Relaxed structures: Cu2ZnGeTe4

Biaxial strain was applied to Cu2ZnGeTe4 in the (001) plane. Positive strain is tensile. Indices refer to the conventional cell of the ordered crystal (I-42m). The atoms and the rest of the lattice relaxed, so that the only stress is the imposed one.

Cu2ZnGeTe4 (I-42m), -0.5% biaxial strain in the (001) plane, relaxed in r2SCAN (VASP):
{"group": "I-42m", "cell": {"a": 5.995, "c": 12.053}, "sites": [["Cu", "4d", 0, 0.5, 0.25], ["Ge", "2b", 0, 0, 0.5], ["Te", "8i", 0.2487, 0.2487, 0.6323], ["Zn", "2a", 0, 0, 0]]}

Cu2ZnGeTe4 (I-42m), -0.5% biaxial strain in the (001) plane, relaxed in PBEsol (GPAW):
{"group": "I-42m", "cell": {"a": 5.957, "c": 11.925}, "sites": [["Cu", "4d", 0, 0.5, 0.25], ["Ge", "2b", 0, 0, 0.5], ["Te", "8i", 0.2499, 0.2499, 0.1334], ["Zn", "2a", 0, 0, 0]]}

Cu2ZnGeTe4 (I-42m), +0.5% biaxial strain in the (001) plane, relaxed in r2SCAN (VASP):
{"group": "I-42m", "cell": {"a": 6.056, "c": 11.918}, "sites": [["Cu", "4d", 0, 0.5, 0.25], ["Ge", "2b", 0, 0, 0.5], ["Te", "8i", 0.2484, 0.2484, 0.6327], ["Zn", "2a", 0, 0, 0]]}

Cu2ZnGeTe4 (I-42m), +0.5% biaxial strain in the (001) plane, relaxed in PBEsol (GPAW):
{"group": "I-42m", "cell": {"a": 6.017, "c": 11.782}, "sites": [["Cu", "4d", 0, 0.5, 0.25], ["Ge", "2b", 0, 0, 0.5], ["Te", "8i", 0.2498, 0.2498, 0.6338], ["Zn", "2a", 0, 0, 0]]}

Cu2ZnGeTe4 (I-42m), +1% biaxial strain in the (001) plane, relaxed in r2SCAN (VASP):
{"group": "I-42m", "cell": {"a": 6.086, "c": 11.849}, "sites": [["Cu", "4d", 0, 0.5, 0.25], ["Ge", "2b", 0, 0, 0.5], ["Te", "8i", 0.2483, 0.2483, 0.6329], ["Zn", "2a", 0, 0, 0]]}

Cu2ZnGeTe4 (I-42m), +1% biaxial strain in the (001) plane, relaxed in PBEsol (GPAW):
{"group": "I-42m", "cell": {"a": 6.046, "c": 11.711}, "sites": [["Cu", "4d", 0, 0.5, 0.25], ["Ge", "2b", 0, 0, 0.5], ["Te", "8i", 0.2496, 0.2496, 0.634], ["Zn", "2a", 0, 0, 0]]}

Cu2ZnGeTe4 (I-42m), +1% biaxial strain in the (001) plane, other dimensions held, relaxed in r2SCAN (VASP):
{"group": "I-42m", "cell": {"a": 6.086, "c": 11.988}, "sites": [["Cu", "4d", 0, 0.5, 0.25], ["Ge", "2b", 0, 0, 0.5], ["Te", "8i", 0.2482, 0.2482, 0.6326], ["Zn", "2a", 0, 0, 0]]}

Cu2ZnGeTe4 (I-42m), +1% biaxial strain in the (001) plane, other dimensions held, relaxed in PBEsol (GPAW):
{"group": "I-42m", "cell": {"a": 6.046, "c": 11.853}, "sites": [["Cu", "4d", 0, 0.5, 0.25], ["Ge", "2b", 0, 0, 0.5], ["Te", "8i", 0.2496, 0.2496, 0.6338], ["Zn", "2a", 0, 0, 0]]}
